Relaxed structures: Hf2Zr3VN6

In Hf2Zr3VN6, a fraction x of the V atoms was replaced by Al. Every composition used one cell of 24 atoms with 2 of these sites, and the atoms and the lattice relaxed.

Hf2Zr3AlN6 (C2), relaxed in PBEsol:
{"group": "C2", "cell": {"a": 5.478, "b": 9.503, "c": 5.465, "beta": 109.5}, "sites": [["Al", "2b", 0, 0.5821, 0.5], ["Hf", "2a", 0, 0.4183, 0], ["Hf", "2b", 0, 0.9166, 0.5], ["N", "4c", 0.231, 0.5795, 0.2657], ["N", "4c", 0.2347, 0.4271, 0.737], ["N", "4c", 0.2348, 0.7438, 0.737], ["Zr", "2a", 0, 0.0843, 0], ["Zr", "2a", 0, 0.7487, 0], ["Zr", "2b", 0, 0.2492, 0.5]]}
